Cubic Ca2AuP from first principles

This crystal was modelled from Ba2AuP (Fm-3m) by replacing Ba by Ca.

VASP relaxed the cell in r2SCAN, with PBE PAW potentials (P, Ca_sv, Au), a 520 eV cutoff, Gaussian smearing of 0.02 eV. A copy was also relaxed with PBEsol (Quantum ESPRESSO).

Computing times, on virtual CPUs of a shared Intel Xeon server
Method | k-points | One run
r2SCAN (VASP) | 7×7×7 | not given
PBEsol (Quantum ESPRESSO) | 7×7×7 | 79 s on 1 CPU
r2SCAN+D3(BJ) (VASP) | 7×7×7 | not given
HSE06 (Quantum ESPRESSO) | 4×4×4 | 3.8 min on 8 CPUs
B1WC (VASP) | 4×4×4 | not given
One run is the wall time to compute the 4-atom cell from scratch, at fixed geometry with those k-points, plus any analysis of its bands, orbitals and charges, which differs between methods.

The formation energy's elemental references include orthorhombic P. A mobility here is the drift mobility that phonons alone allow, with no impurities, defects or alloy disorder; a Hall mobility can be 0.6 to 2 times that. It is from the Boltzmann equation at the r2SCAN geometry, with bands fitted to a separate HSE06 run and spin–orbit coupling added. The phonons and couplings are PBEsol's, as the program for them takes no meta-GGA. The phonons are adjusted to match the speeds of sound and zone-centre vibrations of r2SCAN (VASP), and PBEsol's permittivity is lowered by a rule tuned to measured ones. In tests with r2SCAN the mobility was 0.7 to 1.2 times the highest measured one for the purest crystals (Si, Ge, GaAs and InP). Across 33 crystals this ratio was typically 1.3, as it was with PBEsol, and between 0.8 and 5 in four cases out of five. A change of under about 10% can be numerical.

Band gap (eV): r2SCAN gives 0.58, PBEsol gives 0.26
Formation energy (eV/atom): r2SCAN gives −1.032, PBEsol gives −0.921
Volume per atom (Å³): r2SCAN gives 22.68, PBEsol gives 21.80
Electron mobility at 300 K (mean over directions), in cm²/(V s): r2SCAN gives 580

In r2SCAN the gap is indirect; the valence edge is mainly P p and Au s; the conduction edge is mainly Ca d and Au p. The hybrid B1WC in the program VASP disagrees on the band gap, giving 0.83 eV.

At 0 K, r2SCAN finds no imaginary vibration at the zone centre.

The crystal is cubic (Fm-3m). Its primitive cell in extended XYZ format, in Å:
4
Lattice="0 3.5665 3.5665 3.5665 0 3.5665 3.5665 3.5665 0" pbc="T T T"
P 3.566 3.566 3.566
Ca 1.783 1.783 1.783
Ca 5.35 5.35 5.35
Au 0 0 0